Computed properties of Fe3Ni3O8 (R-3m)

The starting structure is that of Co3O4 (Fd-3m), with Co replaced by equal parts of Fe and Ni in one ordered arrangement.

Method
The geometry is from PBEsol (VASP, 520 eV cutoff) under symmetry constraints. Values from the machine-learned potential CHGNet 0.3.0 follow a separate relaxation.

Computing times, on virtual CPUs of a shared server
Method | k-points | One run
PBEsol (VASP) | 7×7×7 | 2.4 min on 12 CPUs
CHGNet 0.3.0 | n/a | under 1 s on 1 CPU
One run is the wall time to compute the 14-atom cell from scratch, at fixed geometry with those k-points, plus any analysis of its bands, orbitals and charges, which differs between methods.

PBEsol often misses the gap of magnetic compounds like this one. Bulk Fe3Ni3O8 was computed with parallel spins. At its relaxed geometry under PBEsol, one antiparallel start ends about 60 meV per magnetic atom higher, and no other order was tried.

Structure
data_Fe3Ni3O8
_symmetry_space_group_name_H-M 'R-3m'
_symmetry_Int_Tables_number 166
_cell_length_a 5.569
_cell_length_b 5.569
_cell_length_c 14.38
_cell_angle_alpha 90
_cell_angle_beta 90
_cell_angle_gamma 120
loop_
_atom_site_label
_atom_site_fract_x
_atom_site_fract_y
_atom_site_fract_z
O1 0.1803 0.3606 0.0775
O2 0 0 0.2609
Fe1 0 0.5 0
Ni1 0 0 0.5
Ni2 0 0 0.1278

Properties
Property | Method and value
Volume per atom (Å³) | CHGNet 0.3.0 gives 10.85
Bulk modulus (GPa) | CHGNet 0.3.0 gives 93

Stability
At 0 K, CHGNet 0.3.0 finds no imaginary vibration at the zone centre.